Relaxed structures: ZnF2

In ZnF2, one Zn atom in 8 was replaced by Al, Cu or Au. All runs used one cell of 24 atoms, in which the atoms and the lattice relaxed.

Al substituting for Zn in ZnF2 (P42/mnm), 1 in 8, relaxed in r2SCAN (VASP):
{"group": "Immm", "cell": {"a": 6.642, "b": 6.706, "c": 12.542}, "sites": [["Al", "2b", 0, 0.5, 0.5], ["F", "4e", 0.2221, 0, 0], ["F", "4f", 0.1974, 0, 0.5], ["F", "8l", 0, 0.2977, 0.1243], ["F", "8l", 0, 0.3171, 0.392], ["F", "8m", 0.1984, 0, 0.2528], ["Zn", "2d", 0, 0.5, 0], ["Zn", "4i", 0, 0, 0.1254], ["Zn", "4i", 0, 0, 0.3767], ["Zn", "4j", 0, 0.5, 0.2481]]}

Al substituting for Zn in ZnF2 (P42/mnm), 1 in 8, relaxed in PBE (VASP):
{"group": "Immm", "cell": {"a": 6.768, "b": 6.852, "c": 12.721}, "sites": [["Al", "2b", 0, 0.5, 0.5], ["F", "4e", 0.2227, 0, 0], ["F", "4f", 0.1968, 0, 0.5], ["F", "8l", 0, 0.2978, 0.1245], ["F", "8l", 0, 0.3188, 0.3921], ["F", "8m", 0.1978, 0, 0.2533], ["Zn", "2d", 0, 0.5, 0], ["Zn", "4i", 0, 0, 0.1258], ["Zn", "4i", 0, 0, 0.377], ["Zn", "4j", 0, 0.5, 0.248]]}

Cu substituting for Zn in ZnF2 (P42/mnm), 1 in 8, spin-polarized, relaxed in r2SCAN (VASP):
{"group": "C2/m", "cell": {"a": 14.116, "b": 6.613, "c": 6.651, "beta": 116.78}, "sites": [["Cu", "2c", 0, 0, 0.5], ["F", "4g", 0, 0.1966, 0], ["F", "4h", 0, 0.2991, 0.5], ["F", "4i", 0.1195, 0, 0.4323], ["F", "4i", 0.1234, 0.5, 0.3179], ["F", "4i", 0.1252, 0.5, 0.9243], ["F", "4i", 0.133, 0, 0.8407], ["F", "8j", 0.2499, 0.3032, 0.7366], ["Zn", "2b", 0, 0.5, 0], ["Zn", "4i", 0.1249, 0, 0.1305], ["Zn", "4i", 0.125, 0.5, 0.6221], ["Zn", "4i", 0.2494, 0.5, 0.2454]]}

Cu substituting for Zn in ZnF2 (P42/mnm), 1 in 8, spin-polarized, relaxed in PBE (VASP):
{"group": "C2/m", "cell": {"a": 14.324, "b": 6.743, "c": 6.786, "beta": 116.69}, "sites": [["Cu", "2c", 0, 0, 0.5], ["F", "4g", 0, 0.1958, 0], ["F", "4h", 0, 0.3002, 0.5], ["F", "4i", 0.119, 0, 0.4333], ["F", "4i", 0.1238, 0.5, 0.3171], ["F", "4i", 0.1248, 0.5, 0.9245], ["F", "4i", 0.1336, 0, 0.8412], ["F", "8j", 0.25, 0.3041, 0.737], ["Zn", "2b", 0, 0.5, 0], ["Zn", "4i", 0.1249, 0, 0.1299], ["Zn", "4i", 0.1252, 0.5, 0.6222], ["Zn", "4i", 0.2493, 0.5, 0.244]]}

Au substituting for Zn in ZnF2 (P42/mnm), 1 in 8, spin-polarized, relaxed in r2SCAN (VASP):
{"group": "C2/m", "cell": {"a": 14.384, "b": 6.685, "c": 6.711, "beta": 116.32}, "sites": [["Au", "2c", 0, 0, 0.5], ["F", "4g", 0, 0.193, 0], ["F", "4h", 0, 0.3155, 0.5], ["F", "4i", 0.1204, 0.5, 0.3147], ["F", "4i", 0.1211, 0.5, 0.9206], ["F", "4i", 0.1348, 0, 0.4389], ["F", "4i", 0.1531, 0, 0.8735], ["F", "8j", 0.2487, 0.302, 0.7316], ["Zn", "2b", 0, 0.5, 0], ["Zn", "4i", 0.1262, 0, 0.1319], ["Zn", "4i", 0.1298, 0.5, 0.6273], ["Zn", "4i", 0.2425, 0.5, 0.2391]]}

Au substituting for Zn in ZnF2 (P42/mnm), 1 in 8, spin-polarized, relaxed in PBE (VASP):
{"group": "C2/m", "cell": {"a": 14.567, "b": 6.818, "c": 6.852, "beta": 116.16}, "sites": [["Au", "2c", 0, 0, 0.5], ["F", "4g", 0, 0.1923, 0], ["F", "4h", 0, 0.3152, 0.5], ["F", "4i", 0.1209, 0.5, 0.9209], ["F", "4i", 0.1212, 0.5, 0.3137], ["F", "4i", 0.1335, 0, 0.4387], ["F", "4i", 0.1525, 0, 0.8724], ["F", "8j", 0.2486, 0.303, 0.7321], ["Zn", "2b", 0, 0.5, 0], ["Zn", "4i", 0.1261, 0, 0.1313], ["Zn", "4i", 0.1296, 0.5, 0.6268], ["Zn", "4i", 0.2428, 0.5, 0.2379]]}
